TiNiGeSi (Pmn21)

The starting structure is that of NiSi (Pnma), with half of the Si replaced by Ge and half of the Ni replaced by Ti in one ordered arrangement.

How was it computed?
The geometry is from PBE (Quantum ESPRESSO, 100 Ry cutoff) under symmetry constraints. Values from the machine-learned potential SevenNet-0 follow a separate relaxation.

Computing times, on virtual CPUs of a shared server
Method | k-points | One run
PBE (Quantum ESPRESSO) | 10×7×8 | 6 min on 16 CPUs
SevenNet-0 | n/a | under 1 s on 1 CPU
One run is the wall time to compute the 8-atom cell from scratch, at fixed geometry with those k-points, plus any analysis of its bands, orbitals and charges, which differs between methods.

The density of states is a broadened average over interpolated bands, and can be 20% or more from the value at the Fermi level itself. The properties listed below are for a state with no moment on Ni.

Where are the atoms?
The crystal is orthorhombic (Pmn21). Its primitive cell in POSCAR format:
TiNiGeSi
1.0
3.8739 0 0
0 5.6606 0
0 0 5.0978
Si Ti Ni Ge
2 2 2 2
Direct
0.5 0.6331 0.6489
0 0.3669 0.1489
0.5 0.1116 0.3559
0 0.8884 0.8559
0 0.399 0.6451
0.5 0.601 0.1451
0 0.8001 0.3501
0.5 0.1999 0.8501

What is known of its stability?
At 0 K, SevenNet-0 finds it unstable against strain.

What does the calculation predict?
Property | PBE | SevenNet-0
Formation energy (eV/atom) | −0.401 | −0.470
Volume per atom (Å³) | 13.97 | 14.15
Density of states at E_F (states/eV per atom) | 0.34 | n/a

It has no band gap in PBE, and the states at the Fermi level are mainly Ti d and Ni d.